Relaxed structures: LaYO3

In LaYO3, a fraction x of the La atoms was replaced by Lu. Every composition used one cell of 10 atoms with 2 of these sites, and the atoms and the lattice relaxed.

LaYO3 (P2/m), relaxed in PBEsol (VASP):
{"group": "P2/m", "cell": {"a": 5.928, "b": 3.793, "c": 6.526, "beta": 90.65}, "sites": [["La", "2m", 0.2373, 0, 0.3289], ["O", "1a", 0, 0, 0], ["O", "1f", 0, 0.5, 0.5], ["O", "2m", 0.3468, 0, 0.6786], ["O", "2n", 0.3593, 0.5, 0.1572], ["Y", "2n", 0.2594, 0.5, 0.8343]]}

LaYO3 (P2/m), relaxed in SCAN (VASP):
{"group": "P2/m", "cell": {"a": 5.991, "b": 3.803, "c": 6.561, "beta": 90.56}, "sites": [["La", "2m", 0.2386, 0, 0.3295], ["O", "1a", 0, 0, 0], ["O", "1f", 0, 0.5, 0.5], ["O", "2m", 0.3462, 0, 0.6787], ["O", "2n", 0.3596, 0.5, 0.1571], ["Y", "2n", 0.259, 0.5, 0.8351]]}

LaLuY2O6 (Pm), relaxed in SCAN (VASP):
{"group": "Pm", "cell": {"a": 5.855, "b": 3.661, "c": 6.515, "beta": 91.02}, "sites": [["La", "1a", 0.2304, 0, 0.6547], ["Lu", "1a", 0.7458, 0, 0.3299], ["O", "1a", 0.3672, 0, 0.3269], ["O", "1a", 0.6771, 0, 0.6636], ["O", "1a", 0.9881, 0, 0.0221], ["O", "1b", 0.0083, 0.5, 0.4666], ["O", "1b", 0.3555, 0.5, 0.8437], ["O", "1b", 0.6451, 0.5, 0.172], ["Y", "1b", 0.2433, 0.5, 0.1692], ["Y", "1b", 0.7393, 0.5, 0.8514]]}

LuYO3 (P2/m), relaxed in SCAN (VASP):
{"group": "P2/m", "cell": {"a": 5.789, "b": 3.614, "c": 6.235, "beta": 90.25}, "sites": [["Lu", "2m", 0.2531, 0, 0.3338], ["O", "1a", 0, 0, 0], ["O", "1f", 0, 0.5, 0.5], ["O", "2m", 0.3558, 0, 0.6637], ["O", "2n", 0.3507, 0.5, 0.1703], ["Y", "2n", 0.2443, 0.5, 0.8313]]}
